Relaxed structures: Ni5SiAs

In Ni5SiAs, one As atom in 4 was replaced by P, Ga or Ge. All runs used one cell of 28 atoms, in which the atoms and the lattice relaxed.

P substituting for As in Ni5SiAs (P4/mmm), 1 in 4, relaxed in r2SCAN:
{"group": "I4/mmm", "cell": {"a": 7.176, "c": 12.41}, "sites": [["As", "2b", 0, 0, 0.5], ["As", "4c", 0, 0.5, 0], ["Ni", "4d", 0, 0.5, 0.25], ["Ni", "4e", 0, 0, 0.2487], ["Ni", "16n", 0, 0.2455, 0.1143], ["Ni", "16n", 0, 0.2503, 0.3802], ["P", "2a", 0, 0, 0], ["Si", "8f", 0.25, 0.25, 0.25]]}

P substituting for As in Ni5SiAs (P4/mmm), 1 in 4, relaxed in PBEsol:
{"group": "I4/mmm", "cell": {"a": 7.15, "c": 12.405}, "sites": [["As", "2b", 0, 0, 0.5], ["As", "4c", 0, 0.5, 0], ["Ni", "4d", 0, 0.5, 0.25], ["Ni", "4e", 0, 0, 0.2486], ["Ni", "16n", 0, 0.2456, 0.1135], ["Ni", "16n", 0, 0.2502, 0.3808], ["P", "2a", 0, 0, 0], ["Si", "8f", 0.25, 0.25, 0.25]]}

Ga substituting for As in Ni5SiAs (P4/mmm), 1 in 4, relaxed in r2SCAN:
{"group": "I4/mmm", "cell": {"a": 7.156, "c": 12.64}, "sites": [["As", "2b", 0, 0, 0.5], ["As", "4c", 0, 0.5, 0], ["Ga", "2a", 0, 0, 0], ["Ni", "4d", 0, 0.5, 0.25], ["Ni", "4e", 0, 0, 0.2486], ["Ni", "16n", 0, 0.2491, 0.3803], ["Ni", "16n", 0, 0.2519, 0.1215], ["Si", "8f", 0.25, 0.25, 0.25]]}

Ga substituting for As in Ni5SiAs (P4/mmm), 1 in 4, relaxed in PBEsol:
{"group": "I4/mmm", "cell": {"a": 7.129, "c": 12.644}, "sites": [["As", "2b", 0, 0, 0.5], ["As", "4c", 0, 0.5, 0], ["Ga", "2a", 0, 0, 0], ["Ni", "4d", 0, 0.5, 0.25], ["Ni", "4e", 0, 0, 0.2488], ["Ni", "16n", 0, 0.2492, 0.381], ["Ni", "16n", 0, 0.2519, 0.121], ["Si", "8f", 0.25, 0.25, 0.25]]}

Ge substituting for As in Ni5SiAs (P4/mmm), 1 in 4, relaxed in r2SCAN:
{"group": "I4/mmm", "cell": {"a": 7.16, "c": 12.623}, "sites": [["As", "2b", 0, 0, 0.5], ["As", "4c", 0, 0.5, 0], ["Ge", "2a", 0, 0, 0], ["Ni", "4d", 0, 0.5, 0.25], ["Ni", "4e", 0, 0, 0.249], ["Ni", "16n", 0, 0.2495, 0.3801], ["Ni", "16n", 0, 0.2509, 0.1201], ["Si", "8f", 0.25, 0.25, 0.25]]}

Ge substituting for As in Ni5SiAs (P4/mmm), 1 in 4, relaxed in PBEsol:
{"group": "I4/mmm", "cell": {"a": 7.131, "c": 12.632}, "sites": [["As", "2b", 0, 0, 0.5], ["As", "4c", 0, 0.5, 0], ["Ge", "2a", 0, 0, 0], ["Ni", "4d", 0, 0.5, 0.25], ["Ni", "4e", 0, 0, 0.2491], ["Ni", "16n", 0, 0.2495, 0.3808], ["Ni", "16n", 0, 0.251, 0.1197], ["Si", "8f", 0.25, 0.25, 0.25]]}
